Relaxed structures: Cu2TlAlSe4

In Cu2TlAlSe4, a fraction x of the Se atoms was replaced by S. Every composition used one cell of 8 atoms with 4 of these sites, and the atoms and the lattice relaxed.

Cu2TlAlSe4 (I-4), relaxed in r2SCAN+SOC (our DFT code):
{"group": "I-4", "cell": {"a": 5.731, "c": 11.46}, "sites": [["Al", "2c", 0, 0.5, 0.25], ["Cu", "2b", 0, 0, 0.5], ["Cu", "2d", 0, 0.5, 0.75], ["Se", "8g", 0.2275, 0.2297, 0.3654], ["Tl", "2a", 0, 0, 0]]}

Cu2TlAlSe4 (I-4), relaxed in HSE06 (our DFT code):
{"group": "I-4", "cell": {"a": 5.759, "c": 11.481}, "sites": [["Al", "2c", 0, 0.5, 0.25], ["Cu", "2b", 0, 0, 0.5], ["Cu", "2d", 0, 0.5, 0.75], ["Se", "8g", 0.2289, 0.2362, 0.3661], ["Tl", "2a", 0, 0, 0]]}

Cu2TlAlSe4 (I-4), relaxed in HSEsol (VASP):
{"group": "I-4", "cell": {"a": 5.686, "c": 11.356}, "sites": [["Al", "2c", 0, 0.5, 0.25], ["Cu", "2b", 0, 0, 0.5], ["Cu", "2d", 0, 0.5, 0.75], ["Se", "8g", 0.2296, 0.2335, 0.3663], ["Tl", "2a", 0, 0, 0]]}

Cu2TlAlSe4 (I-4), relaxed in LDA (CP2K):
{"group": "I-4", "cell": {"a": 5.66, "c": 11.34}, "sites": [["Al", "2c", 0, 0.5, 0.25], ["Cu", "2b", 0, 0, 0.5], ["Cu", "2d", 0, 0.5, 0.75], ["Se", "8g", 0.2252, 0.7724, 0.6347], ["Tl", "2a", 0, 0, 0]]}

Cu2TlAlSe3S (P1), relaxed in PBEsol (our DFT code):
8
Lattice="-2.8273 2.8064 5.6399 2.8037 -2.8263 5.638 2.8149 2.8139 -5.6498" pbc="T T T"
Se 1.519 1.562 -1.527
Tl 5.585 0.007 -0.007
Cu 2.867 2.725 0.08
Cu 2.86 0.088 2.751
Al -0.075 2.771 2.783
Se 1.24 1.234 4.112
S 1.279 -1.298 7.157
Se -1.294 1.271 7.162

Cu2TlAlSe3S (P1), relaxed in r2SCAN+SOC (our DFT code):
8
Lattice="-2.8478 2.8248 5.6577 2.8219 -2.8437 5.6541 2.8374 2.8333 -5.6671" pbc="T T T"
Se 1.53 1.543 -1.531
Tl 5.627 0.009 -0.009
Cu 2.888 2.743 0.081
Se 1.503 4.109 1.515
Cu 2.881 0.091 2.757
Al -0.074 2.79 2.792
Se 1.248 1.272 4.126
S 1.314 -1.302 7.18

Cu2TlAlSe3S (P1), relaxed in HSE06 (our DFT code):
8
Lattice="-2.861 2.8305 5.6649 2.8388 -2.8594 5.6683 2.8545 2.8529 -5.6793" pbc="T T T"
Se 1.531 1.52 -1.528
Tl 5.666 0.008 -0.015
Cu 2.903 2.759 0.081
Se 1.478 4.138 1.512
Cu 2.895 0.092 2.768
Al -0.07 2.801 2.794
Se 1.26 1.31 4.143
S 1.371 -1.325 7.185

Cu2TlAlSe3S (P1), relaxed in HSEsol (VASP):
8
Lattice="-2.823 2.7957 5.6048 2.8018 -2.8233 5.608 2.8168 2.817 -5.6185" pbc="T T T"
Se 1.507 1.517 -1.508
Tl 5.589 0.011 -0.011
Cu 2.866 2.727 0.077
Se 1.475 4.091 1.493
Cu 2.857 0.087 2.737
Al -0.069 2.767 2.765
Se 1.25 1.279 4.101
S 1.335 -1.312 7.106

Cu2TlAlSe2S2 (P1), relaxed in PBEsol (our DFT code):
8
Lattice="-2.7925 2.7857 5.576 2.752 -2.7688 5.5473 2.7917 2.768 -5.5676" pbc="T T T"
Se 1.505 1.525 -1.506
S 4.024 1.5 1.49
Se 1.523 4.019 1.506
Cu 2.722 0.154 2.768
Al -0.04 2.685 2.787
S 1.225 1.262 4.056
Cu 0.122 -0.003 5.56
Tl 2.693 2.773 5.557

Cu2TlAlSe2S2 (P1), relaxed in r2SCAN+SOC (our DFT code):
8
Lattice="-2.8133 2.8046 5.5958 2.7707 -2.7872 5.5659 2.8128 2.7868 -5.5872" pbc="T T T"
Se 1.518 1.505 -1.51
Se 1.504 4.044 1.507
Cu 2.741 0.156 2.777
Al -0.039 2.704 2.796
S 1.231 1.299 4.07
Cu 0.122 -0.003 5.579
Tl 2.714 2.794 5.575
S 1.269 -1.274 7.084

Cu2TlAlSe2S2 (P1), relaxed in HSE06 (our DFT code):
8
Lattice="-2.8319 2.8127 5.6046 2.7838 -2.8093 5.5791 2.8313 2.8088 -5.603" pbc="T T T"
Se 1.516 1.483 -1.513
Se 1.477 4.069 1.5
Cu 2.752 0.149 2.781
Al -0.04 2.718 2.798
S 1.241 1.346 4.088
Cu 0.111 -0.012 5.591
Tl 2.737 2.801 5.581
S 1.315 -1.303 7.088

Cu2TlAlSe2S2 (P1), relaxed in HSEsol (VASP):
8
Lattice="-2.7952 2.7767 5.5457 2.7498 -2.7738 5.5217 2.7947 2.7734 -5.5443" pbc="T T T"
Se 1.493 1.48 -1.494
Se 1.474 4.022 1.482
Cu 2.721 0.145 2.753
Al -0.038 2.683 2.768
S 1.232 1.311 4.048
Cu 0.111 -0.01 5.533
Tl 2.699 2.765 5.523
S 1.282 -1.29 7.011

Cu2TlAlSe2S2 (P1), relaxed in LDA (CP2K):
8
Lattice="-2.7734 2.77 5.5309 2.737 -2.7495 5.5026 2.7722 2.7484 -5.5207" pbc="T T T"
Se 1.498 1.512 -1.492
S 4 1.496 1.484
Se 1.514 3.996 1.495
Cu 2.709 0.147 2.746
Al -0.036 2.672 2.765
S 1.22 1.254 4.02
Cu 0.121 0 5.515
Tl 2.671 2.757 5.514

Cu2TlAlSeS3 (P1), relaxed in PBEsol (our DFT code):
8
Lattice="-2.7445 2.7299 5.4826 2.7501 -2.7628 5.5019 2.7276 2.746 -5.499" pbc="T T T"
S 1.498 1.513 -1.494
Tl 0.027 0.036 0.008
Cu 2.656 2.662 0.088
Cu 2.83 -0.07 2.685
Al -0.041 2.791 2.707
Se 1.229 1.202 4.002
S 1.262 -1.253 6.981
S -1.259 1.242 6.972

Cu2TlAlSeS3 (P1), relaxed in r2SCAN+SOC (our DFT code):
8
Lattice="-2.7617 2.7476 5.5008 2.7691 -2.7819 5.5216 2.7472 2.7674 -5.5179" pbc="T T T"
S 1.509 1.495 -1.499
Tl 0.027 0.035 0.006
Cu 2.676 2.683 0.089
S 1.452 4.014 1.478
Cu 2.851 -0.069 2.694
Al -0.039 2.81 2.717
Se 1.239 1.24 4.018
S 1.3 -1.258 7.004

Cu2TlAlSeS3 (P1), relaxed in HSE06 (our DFT code):
8
Lattice="-2.7709 2.7616 5.5134 2.7882 -2.7906 5.5365 2.7619 2.7816 -5.5278" pbc="T T T"
S 1.512 1.463 -1.486
Tl 0.02 0.029 -0.001
Cu 2.7 2.707 0.09
S 1.424 4.051 1.479
Cu 2.87 -0.061 2.708
Al -0.033 2.824 2.724
Se 1.257 1.279 4.035
S 1.358 -1.267 7.014

Cu2TlAlSeS3 (P1), relaxed in HSEsol (VASP):
8
Lattice="-2.7357 2.7283 5.4565 2.7512 -2.7557 5.4779 2.7268 2.7468 -5.4702" pbc="T T T"
S 1.488 1.462 -1.468
Tl 0.022 0.031 0.001
Cu 2.665 2.673 0.087
S 1.423 4.005 1.461
Cu 2.83 -0.061 2.678
Al -0.033 2.789 2.696
Se 1.244 1.248 3.995
S 1.321 -1.256 6.939

Cu2TlAlS4 (I-4), relaxed in r2SCAN+SOC (our DFT code):
{"group": "I-4", "cell": {"a": 5.446, "c": 10.875}, "sites": [["Al", "2c", 0, 0.5, 0.25], ["Cu", "2b", 0, 0, 0.5], ["Cu", "2d", 0, 0.5, 0.75], ["S", "8g", 0.2255, 0.2325, 0.3646], ["Tl", "2a", 0, 0, 0]]}

Cu2TlAlS4 (I-4), relaxed in HSEsol (VASP):
{"group": "I-4", "cell": {"a": 5.409, "c": 10.8}, "sites": [["Al", "2c", 0, 0.5, 0.25], ["Cu", "2b", 0, 0, 0.5], ["Cu", "2d", 0, 0.5, 0.75], ["S", "8g", 0.2278, 0.2364, 0.3656], ["Tl", "2a", 0, 0, 0]]}
